Relaxed structures: Pd2CoNiGe2Si2

In Pd2CoNiGe2Si2, every Ge atom was replaced by Ti or Sn. Each began in the structure of Pd2CoNiGe2Si2, and the atoms and the lattice relaxed within its symmetry.

Pd2CoNiGe2Si2 (Pm), relaxed in PBEsol (GPAW):
{"group": "Pm", "cell": {"a": 5.435, "b": 3.403, "c": 5.971, "beta": 90.12}, "sites": [["Co", "1a", 0.5029, 0, 0.3113], ["Ge", "1b", 0.333, 0.5, 0.088], ["Ge", "1b", 0.8057, 0.5, 0.4194], ["Ni", "1b", 0.9952, 0.5, 0.8008], ["Pd", "1a", 0.0087, 0, 0.183], ["Pd", "1b", 0.4883, 0.5, 0.6933], ["Si", "1a", 0.1802, 0, 0.5778], ["Si", "1a", 0.6861, 0, 0.9263]]}

Pd2CoNiSn2Si2 (Pm), held on the lattice of Pd2CoNiGe2Si2, relaxed in PBEsol (GPAW):
{"group": "Pm", "cell": {"a": 5.435, "b": 3.403, "c": 5.971, "beta": 90.12}, "sites": [["Co", "1a", 0.4914, 0, 0.3433], ["Ni", "1b", 0.9931, 0.5, 0.8008], ["Pd", "1a", 0.001, 0, 0.1602], ["Pd", "1b", 0.4798, 0.5, 0.6963], ["Si", "1a", 0.1796, 0, 0.5883], ["Si", "1a", 0.6988, 0, 0.8979], ["Sn", "1b", 0.3425, 0.5, 0.0965], ["Sn", "1b", 0.8139, 0.5, 0.4168]]}
